Computed properties of Hf3Se5Te (P3m1)

The starting structure is that of HfSe2 (P-3m1), with 1/6 of the Se replaced by Te in one ordered arrangement.

Method
Structure relaxed by r2SCAN+D3(BJ) in the program VASP. Relaxed separately: PBE+D3(BJ) (GPAW).

Computing times, on virtual CPUs of a shared server
Method | k-points | One run
r2SCAN+D3(BJ) (VASP) | 10×10×2 | not given
r2SCAN+D3(BJ) (GPAW) | 10×10×2 | 12 min on 8 CPUs
PBE+D3(BJ) (GPAW) | 10×10×2 | 2.9 min on 4 CPUs
r2SCAN+rVV10 (VASP) | 10×10×2 | not given
One run is the wall time to compute the 9-atom cell from scratch, at fixed geometry with those k-points, plus any analysis of its bands, orbitals and charges, which differs between methods.

The density of states is a broadened average over interpolated bands, and can be 20% or more from the value at the Fermi level itself. The orbitals' densities at the program's own Fermi level add up to more than the r2SCAN+D3(BJ) density of states. Two such values in three are over 10% too low, and some by half.

Structure
{"space_group": "P3m1 (No. 156)", "abc_angstrom": [3.776, 3.776, 18.929], "angles": [90, 90, 120], "sites": [["Se", "1a", 0, 0, 0.747], ["Se", "1c", 0.6667, 0.3333, 0.9097], ["Se", "1a", 0, 0, 0.4207], ["Se", "1c", 0.6667, 0.3333, 0.5842], ["Se", "1c", 0.6667, 0.3333, 0.2578], ["Te", "1a", 0, 0, 0.0871], ["Hf", "1b", 0.3333, 0.6667, 0.9887], ["Hf", "1b", 0.3333, 0.6667, 0.6655], ["Hf", "1b", 0.3333, 0.6667, 0.3394]]}

Properties
Property | Method and value
Formation energy (eV/atom) | r2SCAN+D3(BJ) gives −1.462, PBE+D3(BJ) gives −1.246
Volume per atom (Å³) | r2SCAN+D3(BJ) gives 25.96, PBE+D3(BJ) gives 24.94
Density of states at E_F (states/eV per atom) | r2SCAN+D3(BJ) gives 0.08, PBE+D3(BJ) gives 0.14

It has no band gap in r2SCAN+D3(BJ), and the states at the Fermi level are mainly Hf d.